Relaxed structures from a DFT study of H on Te's site in GeTe (R3m)

They can include metastable forms and reference structures, such as a clean host or a free molecule. Learned potentials proposed many of the starting structures, and made any amorphous part.

A periodic cell (Ge25HTe24, charge +1), relaxed in r2SCAN+rVV10:
50
Lattice="0 0 -10.8076 10.4285 6.0209 -3.6025 0 -12.0418 -3.6025" pbc="T T T"
Ge 8.082 -4.734 -14.639
Ge 10.377 -1.322 -14.479
Te 6.272 -5.983 -12.98
Te 8.326 -2.408 -12.972
Te 8.36 4.826 -12.964
Te 0.065 -9.62 -12.906
Te 2.097 -5.982 -12.909
Te 4.151 -2.364 -12.946
Te 6.272 1.22 -12.93
Ge 10.374 3.346 -11.035
Ge 4.087 -7.24 -10.86
Ge 6.234 3.598 -10.879
Ge 8.364 -7.21 -10.833
Ge 6.255 -3.675 -10.809
Ge 2.062 -3.628 -10.82
Ge 10.412 -3.601 -10.805
Ge 4.168 0.019 -10.838
Ge 8.283 -0.046 -10.843
Te 2.089 -8.48 -9.378
Te 8.382 2.406 -9.375
Te 0.004 -4.794 -9.312
Te 4.188 -4.808 -9.314
Te 8.363 -4.793 -9.264
Te 2.13 -1.156 -9.307
Te 6.293 -1.211 -9.306
Te 4.246 2.451 -9.331
Ge 2.077 -6.082 -7.272
Ge 6.222 -6.079 -7.291
Ge 4.042 -2.391 -7.28
Ge 1.972 1.13 -7.277
Ge 6.207 1.137 -7.261
Ge 8.321 -2.424 -7.213
Ge 10.374 1.234 -7.204
H 0.809 0.457 -6.39
Te 2.08 -3.626 -5.772
Te 4.133 0.029 -5.778
Te 6.323 3.652 -5.764
Te 2.127 -10.809 -5.668
Te 0.027 -7.258 -5.738
Te 4.19 -7.218 -5.724
Te 6.276 -3.619 -5.708
Te 8.353 0.016 -5.713
Ge 6.201 -1.184 -3.667
Ge 8.278 2.406 -3.69
Ge 2.103 -8.444 -3.63
Ge 4.1 -4.845 -3.641
Ge 2.084 -1.219 -3.603
Ge 4.13 2.384 -3.609
Ge 10.395 6.001 -3.623
Te 0.028 -2.397 -2.062

A periodic cell (Ge25HTe24, charge -1), relaxed in r2SCAN+rVV10:
50
Lattice="0 0 -10.8076 10.4285 6.0209 -3.6025 0 -12.0418 -3.6025" pbc="T T T"
Te 10.361 -3.577 -16.59
Te 8.338 -7.217 -16.495
Ge 6.478 -8.279 -14.622
Ge 10.382 -1.166 -14.467
Ge 9.276 -5.32 -13.286
Te 2.115 -5.966 -12.987
Te 6.476 -5.933 -13.011
Te 4.17 -2.357 -12.987
Te 6.234 1.251 -12.97
Te 4.108 -9.599 -12.924
Te 8.347 -2.323 -12.945
Ge 2.299 -10.654 -11.127
Ge 8.567 -6.93 -11.038
Ge 10.208 -3.932 -10.993
Ge 2.054 -3.608 -10.905
Ge 6.205 -3.581 -10.87
Ge 4.097 0.023 -10.892
Ge 8.32 -0.024 -10.932
Ge 4.169 -7.188 -10.836
Ge 10.347 3.637 -10.801
H 10.144 5.023 -9.862
Te 2.095 -8.372 -9.392
Te 0.026 -4.788 -9.366
Te 2.067 -1.159 -9.376
Te 6.237 -1.15 -9.387
Te 10.422 -1.179 -9.366
Te 8.361 2.452 -9.355
Te 4.161 -4.77 -9.341
Te 8.261 -4.774 -9.291
Te 6.218 -8.42 -9.249
Ge 4.302 -9.507 -7.451
Ge 4.2 -2.402 -7.27
Ge 8.322 -2.325 -7.289
Ge 2.026 -5.98 -7.247
Ge 6.204 -6.037 -7.207
Ge 6.218 1.226 -7.208
Te 6.247 -3.561 -5.753
Te 8.347 0.042 -5.764
Te 4.159 0.065 -5.783
Te 2.015 -10.841 -5.719
Te 4.159 -7.196 -5.733
Te 2.105 -3.565 -5.726
Te 10.417 3.64 -5.745
Ge 0.151 -11.941 -3.835
Ge 0.009 -4.856 -3.774
Ge 1.953 -8.425 -3.678
Ge 4.191 -4.787 -3.724
Ge 6.272 -1.189 -3.691
Ge 2.026 -1.214 -3.576
Ge 8.321 2.488 -3.635

A periodic cell (Ge25HTe24, atomic moments summing to 0.6 μB), relaxed in r2SCAN+rVV10:
50
Lattice="0 0 -10.8076 10.4285 6.0209 -3.6025 0 -12.0418 -3.6025" pbc="T T T"
Te 10.369 -3.6 -16.553
Te 8.319 -7.216 -16.545
Ge 6.475 -8.288 -14.6
Ge 10.377 -1.173 -14.455
Te 2.113 -5.975 -12.995
Te 6.41 -5.955 -13.014
Ge 9.208 -5.385 -12.981
Te 4.136 -2.343 -13.022
Te 8.323 -2.305 -12.966
Te 6.223 1.25 -12.974
Te 4.121 -9.609 -12.937
Ge 2.34 -10.661 -11.112
Ge 8.316 -0.049 -10.978
Ge 4.184 -7.165 -10.861
Ge 8.427 -7.1 -10.92
Ge 2.075 -3.606 -10.892
Ge 6.247 -3.597 -10.865
Ge 4.142 0.008 -10.883
Ge 10.338 3.624 -10.912
Ge 10.333 -3.685 -10.832
H 10.054 5.186 -10.077
Te 2.101 -8.38 -9.406
Te 0.018 -4.786 -9.383
Te 4.162 -4.774 -9.352
Te 2.082 -1.167 -9.381
Te 6.257 -1.17 -9.401
Te 10.414 -1.215 -9.412
Te 8.38 2.46 -9.399
Te 6.231 -8.406 -9.309
Te 8.288 -4.777 -9.283
Ge 4.21 -9.551 -7.35
Ge 2.079 -5.996 -7.296
Ge 4.202 -2.407 -7.267
Ge 8.323 -2.367 -7.273
Ge 6.209 -6.005 -7.248
Ge 6.264 1.217 -7.242
Te 2.088 -3.566 -5.765
Te 6.257 -3.577 -5.756
Te 8.355 0.028 -5.762
Te 4.195 0.063 -5.811
Te 2.052 -10.821 -5.722
Te 4.149 -7.199 -5.74
Te 10.425 3.628 -5.747
Ge 0.112 -11.943 -3.729
Ge 1.99 -8.435 -3.667
Ge 0.013 -4.779 -3.675
Ge 4.172 -4.78 -3.732
Ge 6.279 -1.159 -3.692
Ge 8.317 2.468 -3.653
Ge 2.034 -1.208 -3.642

A periodic cell (Ge25HTe24, charge +1), relaxed in r2SCAN+rVV10:
50
Lattice="0 0 -10.8076 10.4285 6.0209 -3.6025 0 -12.0418 -3.6025" pbc="T T T"
Ge 8.119 -4.661 -14.655
Ge 6.367 -8.331 -14.552
Ge 10.417 -1.195 -14.478
Te 0.026 -9.646 -12.974
Te 2.099 -6.024 -12.973
Te 6.284 -5.963 -13.029
Te 4.133 -2.381 -12.982
Te 8.329 -2.388 -12.998
Te 6.253 1.203 -12.915
Te 8.361 4.77 -12.916
Ge 2.336 -10.669 -11.102
Ge 4.164 -7.174 -10.861
Ge 8.288 0.043 -10.891
Ge 2.063 -3.665 -10.845
Ge 6.286 -3.62 -10.817
Ge 10.39 -3.635 -10.831
Ge 4.133 -0.032 -10.837
Ge 10.381 3.733 -10.79
H 10.333 5.042 -9.802
Te 2.156 -8.42 -9.406
Te 0.014 -4.879 -9.372
Te 8.368 2.442 -9.368
Te 4.209 -4.817 -9.323
Te 8.347 -4.818 -9.28
Te 2.089 -1.245 -9.322
Te 6.292 -1.191 -9.341
Te 4.171 2.392 -9.322
Ge 2.065 -5.988 -7.29
Ge 8.331 -2.401 -7.254
Ge 4.054 -2.345 -7.298
Ge 6.295 1.184 -7.268
Ge 8.358 4.815 -7.251
Ge 4.106 -9.637 -7.219
Ge 6.245 -6.074 -7.247
Ge 10.422 -6 -7.234
Ge 10.404 1.227 -7.226
Te 0.014 -7.281 -5.799
Te 2.072 -3.567 -5.769
Te 4.202 0.044 -5.814
Te 6.33 3.645 -5.767
Te 4.157 -7.231 -5.733
Te 6.288 -3.618 -5.727
Te 8.37 -0.01 -5.736
Ge 2.062 -8.441 -3.697
Ge 4.096 -4.818 -3.684
Ge 6.225 -1.158 -3.663
Ge 2.061 -1.254 -3.623
Ge 8.312 2.372 -3.637
Te 0.02 -2.44 -2.093
Te 2.101 1.197 -2.094

A periodic cell (Ge25HTe24, charge +1), relaxed in r2SCAN+rVV10:
50
Lattice="0 0 -10.8076 10.4285 6.0209 -3.6025 0 -12.0418 -3.6025" pbc="T T T"
Te 8.358 -7.174 -16.524
Ge 8.464 -4.888 -14.339
H 9.544 -5.537 -13.289
Te 2.151 -5.981 -12.96
Te 6.324 -5.997 -12.968
Te 4.158 -2.351 -13.017
Te 8.403 -2.408 -12.981
Te 0.005 -9.596 -12.939
Te 4.193 -9.607 -12.936
Te 6.279 1.216 -12.949
Ge 6.447 3.691 -10.977
Ge 0.03 -7.339 -10.915
Ge 4.208 -7.168 -10.873
Ge 8.367 -7.194 -10.859
Ge 2.125 -3.612 -10.87
Ge 4.185 0.01 -10.919
Ge 8.339 -0.036 -10.89
Ge 6.294 -3.625 -10.835
Ge 10.399 -3.59 -10.848
Te 2.171 -8.412 -9.428
Te 6.349 -8.368 -9.371
Te 2.13 -1.161 -9.389
Te 6.295 -1.171 -9.376
Te 8.442 2.426 -9.438
Te 0.049 -4.769 -9.341
Te 4.214 -4.771 -9.344
Te 8.357 -4.768 -9.31
Ge 0.063 -2.667 -7.46
Ge 2.39 1.351 -7.521
Ge 2.145 -6.051 -7.281
Ge 4.21 -2.411 -7.281
Ge 8.317 -2.381 -7.254
Ge 6.321 1.186 -7.262
Ge 6.254 -6.013 -7.247
Te 0.039 -7.254 -5.786
Te 2.132 -3.624 -5.798
Te 6.249 -3.551 -5.776
Te 4.243 0.067 -5.809
Te 2.117 -10.808 -5.712
Te 4.208 -7.209 -5.722
Te 8.389 0.044 -5.733
Ge 4.215 -4.865 -3.701
Ge 6.296 -1.215 -3.702
Ge 8.33 2.456 -3.653
Ge 2.07 -8.433 -3.644
Ge 0.04 -4.775 -3.624
Ge 2.077 -1.215 -3.637
Ge 4.177 2.372 -3.63
Te 0.031 -2.393 -2.089
Ge 0.067 0.004 -0.048

A periodic cell (Ge25HTe24, atomic moments summing to 0.5 μB), relaxed in r2SCAN+rVV10:
50
Lattice="0 0 -10.8076 10.4285 6.0209 -3.6025 0 -12.0418 -3.6025" pbc="T T T"
Te 8.279 -7.192 -16.609
Ge 6.405 -8.336 -14.605
Ge 10.408 -1.158 -14.475
Ge 8.524 -5.135 -14.355
Te 6.276 -5.985 -13.052
Te 0.01 -9.628 -12.993
Te 2.083 -6 -13.037
Te 4.154 -2.4 -12.995
Te 8.377 -2.426 -12.983
Te 6.25 1.213 -12.961
Te 10.426 1.234 -12.991
Ge 8.335 -0.016 -10.989
Ge 4.133 -7.184 -10.875
Ge 8.289 -7.225 -10.916
Ge 2.076 -3.603 -10.92
Ge 6.247 -3.593 -10.915
Ge 4.113 -0.053 -10.913
Ge 10.364 -3.589 -10.843
Ge 10.233 4.666 -10.111
Te 2.122 -8.408 -9.419
Te 6.247 -8.39 -9.383
Te 4.156 -4.775 -9.393
Te 2.071 -1.209 -9.389
Te 6.292 -1.171 -9.425
Te 4.162 2.402 -9.371
Te 8.462 2.576 -9.444
Te 8.309 -4.777 -9.343
Ge 2.362 1.365 -7.542
Ge 4.133 -9.647 -7.283
Ge 2.083 -5.97 -7.307
Ge 6.237 -6.002 -7.296
Ge 4.211 -2.438 -7.258
Ge 8.325 -2.411 -7.293
Ge 6.281 1.21 -7.283
Ge 10.396 1.234 -7.277
Te 2.059 -10.837 -5.758
Te 0.004 -7.231 -5.816
Te 4.149 -7.213 -5.781
Te 2.131 -3.55 -5.8
Te 4.216 0.038 -5.819
Te 8.351 0.024 -5.766
Te 6.322 -3.598 -5.732
Te 10.392 3.604 -5.744
H 0.296 -0.961 -4.933
Ge 4.07 -4.784 -3.791
Ge 0.057 -11.992 -3.715
Ge 2.052 -8.443 -3.719
Ge 1.961 -1.286 -3.703
Ge 6.252 -1.236 -3.671
Ge 8.299 2.359 -3.684

A periodic cell (Ge25HTe24, atomic moments summing to 0.4 μB), relaxed in r2SCAN+rVV10:
50
Lattice="0 0 -10.8076 10.4285 6.0209 -3.6025 0 -12.0418 -3.6025" pbc="T T T"
Te 8.346 -7.213 -16.466
Ge 2.081 -8.473 -14.419
Ge 8.47 -4.887 -14.26
H 9.523 -5.45 -13.151
Te 4.162 -2.374 -12.982
Te 0.015 -9.602 -12.88
Te 2.147 -6.02 -12.918
Te 6.312 -6.03 -12.914
Te 8.392 -2.412 -12.931
Te 6.286 1.202 -12.911
Ge 4.187 -0.007 -10.877
Ge 6.352 3.61 -10.872
Ge 0.035 -7.288 -10.84
Ge 4.205 -7.208 -10.841
Ge 6.295 -3.664 -10.8
Ge 2.107 -3.648 -10.817
Ge 10.398 -3.615 -10.83
Ge 0.02 -0.017 -10.773
Ge 8.325 -0.04 -10.828
Te 2.153 -8.449 -9.381
Te 8.425 2.4 -9.359
Te 4.209 -4.815 -9.306
Te 8.359 -4.8 -9.275
Te 2.126 -1.188 -9.347
Te 6.284 -1.202 -9.331
Te 4.149 2.369 -9.251
Te 0.051 -4.743 -9.246
Ge 2.265 1.215 -7.389
Ge 0.078 -2.54 -7.307
Ge 2.136 -6.082 -7.244
Ge 6.268 -6.051 -7.207
Ge 4.218 -2.443 -7.232
Ge 8.337 -2.405 -7.2
Ge 6.327 1.163 -7.233
Ge 8.383 4.82 -7.227
Te 2.135 -3.654 -5.75
Te 4.242 0.026 -5.759
Te 0.034 -7.29 -5.748
Te 4.208 -7.243 -5.682
Te 6.256 -3.59 -5.729
Te 8.39 0.019 -5.693
Te 6.358 3.639 -5.727
Ge 6.294 -1.223 -3.66
Ge 4.214 -4.884 -3.649
Ge 0.034 -4.792 -3.586
Ge 2.096 -1.23 -3.632
Ge 4.176 2.357 -3.603
Ge 8.356 2.455 -3.613
Te 0.039 -2.412 -2.065
Te 2.128 1.209 -2.085

A periodic cell (Ge25HTe24, charge -1), relaxed in r2SCAN+rVV10:
50
Lattice="0 0 -10.8076 10.4285 6.0209 -3.6025 0 -12.0418 -3.6025" pbc="T T T"
Te 8.453 -7.138 -16.568
Ge 6.223 -8.412 -14.526
Ge 8.474 -4.837 -14.204
Te 0.118 -9.578 -12.952
Te 4.217 -9.576 -12.99
Te 2.155 -5.962 -12.98
Te 4.181 -2.307 -13.035
Te 8.4 -2.328 -12.954
Te 6.33 1.299 -13.022
Te 6.276 -5.968 -12.928
Ge 10.054 -5.916 -12.385
Ge 6.247 -3.539 -10.98
Ge 2.164 -3.479 -10.852
Ge 4.221 0.041 -10.913
Ge 8.366 0.028 -10.88
Ge 0.058 -7.254 -10.85
Ge 8.434 -7.157 -10.792
Ge 4.141 -7.145 -10.834
Te 2.149 -8.405 -9.35
Te 0.09 -4.75 -9.41
Te 4.262 -4.72 -9.362
Te 8.401 -4.718 -9.382
Te 2.179 -1.095 -9.365
Te 6.317 -1.13 -9.387
Te 8.396 2.46 -9.373
Te 6.289 -8.384 -9.347
Ge 2.106 -6.071 -7.43
Ge 0.058 -9.585 -7.344
Ge 4.221 -9.576 -7.331
Ge 6.346 -5.957 -7.293
Ge 0.031 -2.576 -7.338
Ge 4.246 -2.35 -7.21
Ge 8.455 -2.391 -7.212
Ge 6.248 1.163 -7.236
H 0.053 -1.063 -6.391
Te 2.143 -10.755 -5.796
Te 0.08 -7.15 -5.813
Te 4.278 -7.15 -5.819
Te 2.158 -3.56 -5.772
Te 8.439 0.072 -5.765
Te 6.38 -3.556 -5.733
Te 4.216 0.073 -5.736
Ge 1.851 -0.991 -3.87
Ge 6.15 -1.136 -3.809
Ge 0.074 -11.988 -3.702
Ge 2.116 -8.378 -3.684
Ge 0.039 -4.781 -3.713
Ge 4.203 -4.758 -3.653
Ge 8.39 2.518 -3.698
Te 0.065 -2.341 -2.149

A periodic cell (Ge50HTe49, charge +1), relaxed in r2SCAN+rVV10:
100
Lattice="10.4285 -6.0209 -7.205 0 12.0418 -7.205 10.4285 6.0209 7.205" pbc="T T T"
Ge 10.43 3.366 -11.013
Ge 8.077 7.316 -11.043
Ge 12.427 7.125 -10.846
H 11.264 6.469 -9.944
Te 10.439 -1.165 -9.381
Te 12.488 2.447 -9.431
Te 8.357 2.455 -9.434
Te 6.216 6.104 -9.434
Te 14.543 6.062 -9.374
Te 12.479 9.622 -9.395
Te 4.157 9.695 -9.377
Te 8.305 9.673 -9.414
Te 16.667 9.669 -9.376
Ge 10.435 1.164 -7.252
Ge 8.387 4.829 -7.262
Ge 12.536 4.812 -7.253
Ge 8.325 11.98 -7.256
Ge 12.525 11.952 -7.288
Ge 16.685 11.95 -7.282
Ge 2.114 8.42 -7.204
Ge 6.272 8.381 -7.226
Ge 10.456 8.417 -7.17
Ge 14.592 8.368 -7.234
Te 10.478 -3.576 -5.766
Te 8.355 0.051 -5.786
Te 12.506 0.052 -5.776
Te 6.325 3.702 -5.833
Te 10.43 3.677 -5.758
Te 14.551 3.678 -5.774
Te 4.176 7.29 -5.763
Te 16.675 7.278 -5.765
Te 10.427 10.84 -5.81
Te 6.265 10.887 -5.765
Te 14.592 10.885 -5.786
Te 18.767 10.896 -5.789
Te 8.333 7.3 -5.71
Te 12.538 7.293 -5.711
Te 2.109 10.941 -5.747
Ge 10.421 -1.284 -3.659
Ge 8.357 2.359 -3.676
Ge 2.108 5.938 -3.652
Ge 6.289 5.969 -3.664
Ge 4.159 9.583 -3.652
Ge 16.686 9.579 -3.679
Ge 14.567 -1.288 -3.636
Ge 6.231 -1.214 -3.636
Ge 12.516 2.328 -3.65
Ge 16.692 2.327 -3.638
Ge 4.173 2.369 -3.643
Ge 10.429 5.944 -3.633
Ge 18.77 5.928 -3.648
Ge 14.613 5.96 -3.621
Ge 8.321 9.586 -3.602
Ge 12.532 9.597 -3.607
Ge 6.202 13.166 -3.633
Ge 10.392 13.221 -3.579
Ge 14.53 13.204 -3.643
Te 10.423 1.239 -2.188
Te 14.607 1.232 -2.174
Te 18.771 1.24 -2.167
Te 2.093 1.252 -2.17
Te 6.251 1.275 -2.183
Te 4.188 4.858 -2.176
Te 8.36 4.861 -2.181
Te 6.242 8.479 -2.159
Te 14.62 8.496 -2.16
Te 10.424 15.704 -2.171
Te 12.539 4.842 -2.142
Te 16.703 4.839 -2.148
Te 10.433 8.482 -2.143
Te 8.311 12.105 -2.14
Te 12.498 12.12 -2.121
Ge 10.382 3.534 -0.055
Ge 2.124 3.555 -0.051
Ge 6.241 3.559 -0.065
Ge 14.489 3.584 -0.057
Ge 16.705 7.144 -0.075
Ge 10.411 10.687 -0.072
Ge 6.246 10.785 -0.053
Ge 14.578 10.803 -0.061
Ge 4.2 -0.032 -0.038
Ge 18.83 3.55 -0.033
Ge 8.319 7.144 -0.047
Ge 12.498 7.15 -0.048
Ge 4.16 7.162 -0.039
Ge 8.317 14.404 -0.022
Ge 10.447 18.015 -0.03
Te 8.325 2.427 1.421
Te 12.484 2.426 1.407
Te 4.216 2.47 1.412
Te 6.236 6.066 1.424
Te 10.415 6.056 1.42
Te 14.607 6.062 1.409
Te 8.322 9.664 1.42
Te 12.517 9.67 1.409
Te 16.741 2.435 1.468
Te 10.425 13.314 1.474
Ge 8.33 4.751 3.562
Ge 12.512 4.766 3.555
Ge 10.434 8.363 3.564

A periodic cell (Ge50HTe49, charge -1), relaxed in r2SCAN+rVV10:
100
Lattice="10.4285 -6.0209 -7.205 0 12.0418 -7.205 10.4285 6.0209 7.205" pbc="T T T"
Ge 10.384 3.37 -10.886
Ge 8.448 7.091 -10.539
H 10.382 4.895 -9.877
Te 8.289 2.415 -9.374
Te 12.454 2.424 -9.35
Te 6.183 6.058 -9.355
Te 4.132 9.651 -9.368
Te 10.385 -1.187 -9.338
Te 14.477 6.035 -9.285
Te 12.438 9.618 -9.302
Te 16.621 9.635 -9.337
Te 8.299 9.657 -9.315
Ge 9.931 6.047 -8.7
Ge 16.47 4.805 -7.33
Ge 12.252 4.901 -7.323
Ge 12.46 11.866 -7.312
Ge 10.393 1.083 -7.226
Ge 14.535 1.154 -7.175
Ge 6.195 8.345 -7.222
Ge 10.42 8.31 -7.194
Ge 14.561 8.303 -7.227
Ge 18.715 8.388 -7.188
Ge 16.644 11.944 -7.191
Ge 4.119 11.966 -7.223
Ge 8.29 11.963 -7.187
Ge 8.416 4.741 -7.062
Te 6.197 3.641 -5.766
Te 14.487 3.675 -5.776
Te 14.549 10.834 -5.764
Te 10.376 10.858 -5.752
Te 10.408 -3.641 -5.676
Te 8.304 0.009 -5.749
Te 12.453 0.005 -5.727
Te 10.4 3.613 -5.667
Te 12.467 7.249 -5.713
Te 16.63 7.239 -5.735
Te 4.12 7.267 -5.738
Te 8.29 7.256 -5.711
Te 2.034 10.867 -5.741
Te 6.193 10.851 -5.739
Te 18.737 10.872 -5.708
Ge 16.617 2.342 -3.677
Ge 14.557 13.157 -3.657
Ge 6.232 -1.307 -3.62
Ge 10.426 -1.305 -3.558
Ge 14.498 -1.329 -3.557
Ge 4.119 2.328 -3.612
Ge 8.303 2.341 -3.616
Ge 12.487 2.312 -3.582
Ge 2.052 5.934 -3.612
Ge 10.402 5.938 -3.599
Ge 14.566 5.917 -3.627
Ge 18.713 5.907 -3.628
Ge 6.216 5.958 -3.611
Ge 4.118 9.623 -3.555
Ge 8.287 9.583 -3.555
Ge 12.464 9.59 -3.583
Ge 16.632 9.561 -3.631
Ge 10.374 13.168 -3.635
Ge 6.12 13.112 -3.538
Te 2.026 1.227 -2.156
Te 18.706 1.237 -2.156
Te 12.465 12.066 -2.161
Te 10.368 15.675 -2.153
Te 6.212 1.235 -2.143
Te 10.378 1.237 -2.127
Te 14.565 1.219 -2.139
Te 4.129 4.835 -2.143
Te 8.294 4.848 -2.15
Te 12.477 4.838 -2.134
Te 16.644 4.828 -2.144
Te 6.193 8.456 -2.128
Te 10.378 8.457 -2.12
Te 14.556 8.46 -2.145
Te 8.299 12.074 -2.124
Ge 2.033 3.475 0.011
Ge 6.195 3.517 -0.019
Ge 10.386 3.525 0.009
Ge 14.575 3.504 0.012
Ge 18.783 3.472 0.016
Ge 12.483 7.139 -0.006
Ge 16.662 7.114 -0.032
Ge 8.278 7.174 0.03
Ge 10.348 10.708 -0.007
Ge 14.539 10.805 -0.044
Ge 12.481 14.456 0.015
Ge 10.387 17.991 0.001
Te 12.483 9.66 1.449
Te 10.383 13.256 1.43
Te 4.135 2.409 1.459
Te 8.291 2.431 1.478
Te 12.461 2.43 1.464
Te 16.646 2.414 1.48
Te 6.188 6.047 1.477
Te 14.571 6.048 1.46
Te 10.38 6.056 1.472
Te 8.255 9.662 1.454
Ge 8.284 4.732 3.591
Ge 12.464 4.707 3.564
Ge 10.353 8.35 3.569

A periodic cell (Ge50HTe49, atomic moments summing to 0.6 μB), relaxed in r2SCAN+rVV10:
100
Lattice="10.4285 -6.0209 -7.205 0 12.0418 -7.205 10.4285 6.0209 7.205" pbc="T T T"
Ge 12.785 7.294 -10.998
Ge 10.36 3.521 -10.857
H 10.096 5.09 -10.022
Te 12.489 2.498 -9.377
Te 14.663 6.096 -9.406
Te 12.546 9.668 -9.352
Te 16.713 9.673 -9.373
Te 10.426 -1.153 -9.329
Te 8.35 2.437 -9.337
Te 6.414 6.042 -9.302
Te 4.216 9.67 -9.333
Te 8.367 9.719 -9.294
Ge 9.306 6.479 -9.223
Ge 12.487 4.804 -7.262
Ge 8.361 11.885 -7.333
Ge 12.424 -2.51 -7.182
Ge 6.28 1.157 -7.178
Ge 10.441 1.151 -7.21
Ge 4.253 4.772 -7.22
Ge 8.471 4.875 -7.183
Ge 10.394 8.247 -7.179
Ge 6.26 8.345 -7.215
Ge 14.613 8.373 -7.21
Ge 4.171 11.948 -7.217
Ge 12.539 11.958 -7.224
Ge 16.711 11.987 -7.21
Te 14.561 3.697 -5.805
Te 16.698 7.282 -5.751
Te 10.439 10.81 -5.808
Te 6.27 10.859 -5.771
Te 10.35 -3.616 -5.703
Te 8.361 0.046 -5.732
Te 12.505 0.043 -5.739
Te 6.257 3.646 -5.682
Te 10.479 3.676 -5.732
Te 4.184 7.261 -5.731
Te 8.314 7.275 -5.656
Te 12.531 7.26 -5.707
Te 2.079 10.859 -5.75
Te 14.617 10.876 -5.741
Te 18.778 10.863 -5.75
Ge 6.329 -1.262 -3.576
Ge 10.426 -1.263 -3.577
Ge 14.628 -1.232 -3.602
Ge 8.346 2.336 -3.606
Ge 4.202 2.37 -3.636
Ge 12.541 2.362 -3.625
Ge 16.722 2.38 -3.612
Ge 6.238 5.941 -3.594
Ge 2.094 5.968 -3.606
Ge 10.466 5.966 -3.581
Ge 14.61 5.968 -3.629
Ge 18.783 5.98 -3.61
Ge 4.181 9.58 -3.635
Ge 8.353 9.598 -3.578
Ge 12.548 9.575 -3.611
Ge 16.728 9.598 -3.592
Ge 6.349 13.186 -3.638
Ge 10.503 13.164 -3.619
Ge 14.735 13.187 -3.602
Te 14.627 8.481 -2.152
Te 12.567 12.084 -2.153
Te 10.452 15.675 -2.165
Te 2.09 1.242 -2.121
Te 6.253 1.257 -2.121
Te 10.45 1.264 -2.132
Te 14.624 1.274 -2.145
Te 18.778 1.259 -2.141
Te 4.141 4.845 -2.115
Te 8.317 4.844 -2.1
Te 12.538 4.866 -2.13
Te 16.698 4.873 -2.141
Te 6.246 8.474 -2.136
Te 10.442 8.469 -2.138
Te 8.386 12.077 -2.133
Ge 14.663 3.532 0.01
Ge 18.779 3.527 -0.024
Ge 6.409 3.621 -0.022
Ge 10.488 3.561 0.023
Ge 4.153 7.163 -0.034
Ge 8.375 7.196 -0.006
Ge 12.561 7.19 0.003
Ge 6.305 10.807 -0.036
Ge 10.474 10.79 -0.014
Ge 12.544 14.379 -0.024
Ge 8.355 14.46 -0.001
Ge 10.43 18.005 -0.023
Te 8.357 9.686 1.447
Te 10.443 13.278 1.428
Te 4.101 2.428 1.528
Te 12.561 2.428 1.49
Te 16.723 2.415 1.489
Te 8.382 2.482 1.463
Te 6.255 6.093 1.452
Te 10.464 6.091 1.472
Te 14.623 6.065 1.468
Te 12.559 9.697 1.478
Ge 8.375 4.727 3.545
Ge 12.548 4.752 3.602
Ge 10.46 8.367 3.605

A periodic cell (Ge50HTe49, charge +1), relaxed in r2SCAN+rVV10:
100
Lattice="10.4285 -6.0209 -7.205 0 12.0418 -7.205 10.4285 6.0209 7.205" pbc="T T T"
Ge 10.424 3.339 -11.03
Ge 8.107 7.349 -11.021
Ge 12.417 7.145 -10.795
H 11.292 6.475 -9.842
Te 10.431 -1.224 -9.381
Te 8.356 2.38 -9.431
Te 12.496 2.378 -9.43
Te 6.238 6.044 -9.429
Te 14.559 6.013 -9.383
Te 4.156 9.646 -9.383
Te 8.307 9.627 -9.429
Te 12.487 9.581 -9.385
Te 16.679 9.63 -9.384
Ge 8.402 -2.418 -7.222
Ge 10.431 1.215 -7.232
Ge 8.37 4.835 -7.241
Ge 12.53 4.838 -7.241
Ge 6.263 8.428 -7.234
Ge 10.451 8.429 -7.242
Ge 14.588 8.422 -7.238
Ge 2.107 8.48 -7.22
Te 10.479 -3.618 -5.76
Te 8.354 -0.003 -5.78
Te 12.514 0 -5.775
Te 6.313 3.641 -5.842
Te 14.559 3.632 -5.796
Te 4.175 7.231 -5.778
Te 16.679 7.222 -5.781
Te 6.259 10.837 -5.778
Te 10.425 10.787 -5.802
Te 14.6 10.827 -5.784
Te 18.769 10.832 -5.798
Te 2.106 10.882 -5.759
Te 10.442 3.609 -5.744
Te 8.341 7.235 -5.745
Te 12.534 7.231 -5.748
Ge 8.367 2.409 -3.655
Ge 6.273 6.036 -3.655
Ge 16.683 9.635 -3.667
Ge 6.228 -1.166 -3.644
Ge 10.427 -1.234 -3.649
Ge 14.563 -1.243 -3.634
Ge 4.171 2.408 -3.627
Ge 12.51 2.384 -3.631
Ge 16.682 2.366 -3.62
Ge 2.104 5.978 -3.642
Ge 10.423 6.011 -3.62
Ge 14.619 6.022 -3.624
Ge 18.748 5.969 -3.64
Ge 4.162 9.636 -3.647
Ge 8.322 9.643 -3.629
Ge 12.525 9.652 -3.622
Ge 6.211 13.233 -3.637
Ge 10.39 13.265 -3.619
Ge 14.541 13.255 -3.642
Te 2.09 1.208 -2.18
Te 6.267 1.222 -2.177
Te 10.432 1.188 -2.18
Te 14.6 1.176 -2.169
Te 18.772 1.195 -2.174
Te 4.192 4.811 -2.176
Te 8.363 4.821 -2.182
Te 12.541 4.803 -2.15
Te 16.698 4.789 -2.153
Te 6.252 8.43 -2.175
Te 14.619 8.438 -2.172
Te 8.322 12.054 -2.168
Te 12.496 12.068 -2.153
Te 10.42 15.66 -2.174
Te 10.432 8.458 -2.148
Ge 12.518 -0.031 -0.06
Ge 16.679 -0.034 -0.05
Ge 16.703 7.195 -0.066
Ge 10.403 10.726 -0.055
Ge 6.236 10.853 -0.055
Ge 14.583 10.863 -0.064
Ge 4.188 0.019 -0.039
Ge 8.325 0.001 -0.041
Ge 2.104 3.62 -0.037
Ge 6.236 3.602 -0.044
Ge 10.397 3.597 -0.048
Ge 14.502 3.638 -0.047
Ge 4.157 7.212 -0.038
Ge 8.311 7.2 -0.043
Ge 12.498 7.212 -0.049
Ge 8.31 14.457 -0.05
Te 4.207 2.431 1.409
Te 8.342 2.389 1.421
Te 12.498 2.382 1.413
Te 6.238 6.024 1.423
Te 10.418 6.011 1.407
Te 14.6 6.02 1.408
Te 8.319 9.621 1.414
Te 12.516 9.626 1.41
Te 16.732 2.379 1.465
Te 10.427 13.294 1.462
Ge 8.332 4.813 3.564
Ge 12.503 4.822 3.56
Ge 10.425 8.424 3.561
Ge 10.438 6.024 7.181
